Ba2N6IBr (Pm)

This crystal was modelled from BaN3Cl (P21/m) by replacing 50% of the Cl by Br in an ordered pattern, then replacing Cl by I.

Method
Structure relaxed by HSE06 in the program VASP. Also run on that structure: GLLB-SC (GPAW). Relaxed separately: r2SCAN (VASP) and the machine-learned potential PET-MAD-S 1.6.

Computing times, on virtual CPUs of a shared Intel Xeon server
Method | k-points | One run
HSE06 (VASP) | 3×4×2 | not given
r2SCAN (VASP) | 4×5×3 | not given
GLLB-SC (GPAW) | 4×5×3 | 7.3 min on 2 CPUs
MS0 (VASP) | 4×5×3 | not given
HSE12s (VASP) | 3×3×2 | not given
HSE06+BSE (VASP) | 5×6×3 | not given
PET-MAD-S 1.6 | n/a | under 1 s on 1 CPU
One run is the wall time to compute the 10-atom cell from scratch, at fixed geometry with those k-points, plus any analysis of its bands, orbitals and charges, which differs between methods. Semilocal runs correct the energies, forces and stresses of HSE06 (VASP) for a coarse k-mesh, and a single run's time leaves them out. The time of a method with +BSE in its name includes its semilocal bands and screening, but not the run whose gap it borrows.

Spin-orbit coupling is left out of the properties listed below, though the crystal holds I. The formation energy's elemental references include the Br2 molecule and the I2 molecule. The HSE06 k-mesh is coarse, which can put its gap about 0.05 eV off.

Structure
The crystal is monoclinic, Pm (No. 6), with a = 5.811 Å, b = 4.629 Å, c = 8.385 Å, β = 100.4°. Its sites are N 1b (0.149, 1/2, 0.888), 1a (0.853, 0, 0.113), 1b (0.347, 1/2, 0.874), 1a (0.655, 0, 0.129), 1b (0.544, 1/2, 0.861), 1a (0.459, 0, 0.142); Br 1b (0.736, 1/2, 0.445); I 1a (0.262, 0, 0.552); Ba 1b (0.178, 1/2, 0.241), 1a (0.817, 0, 0.756).

Stability
At 0 K, PET-MAD-S 1.6 finds no imaginary vibration in a supercell of 80 atoms.

Properties
Property | Method and value
Band gap (eV) | HSE06 gives 4.58, r2SCAN gives 3.80, GLLB-SC gives 5.69
Formation energy (eV/atom) | HSE06 gives −0.785, r2SCAN gives −0.930, PET-MAD-S 1.6 gives −0.946
Volume per atom (Å³) | HSE06 gives 22.18, r2SCAN gives 21.91, PET-MAD-S 1.6 gives 21.88
Bulk modulus (GPa) | PET-MAD-S 1.6 gives 32
Harmonic-mean electron mass (m_e) | r2SCAN gives 0.909

In HSE06 the gap is nearly direct; the valence edge is mainly I p and Br p; the conduction edge is mainly N p and Ba d. Excitons were added by the Bethe-Salpeter equation (HSE06+BSE, in VASP), on PBEsol bands moved rigidly to the gap of HSE06. In tests, such excitons' binding energies lay up to 35% above those of published calculations. The ions are held still. In a polar crystal their screening weakens the real binding, at times severalfold if it is well under 1 eV. The equation's k-mesh and limited bands can put its refractive index 5% off, or 10% near the absorption edge. HSE06's gap is often 1 to 3 eV too narrow in a wide-gap crystal, and about 1 eV in a thin film, which puts the excitons too low by as much, and an index up to 15% too high. In HSE06+BSE, the lowest direct exciton's binding energy is 1.52 eV and the mean refractive index at 589 nm is 2.02. The binding energy counts from the smallest direct gap, and that exciton is dark or weak.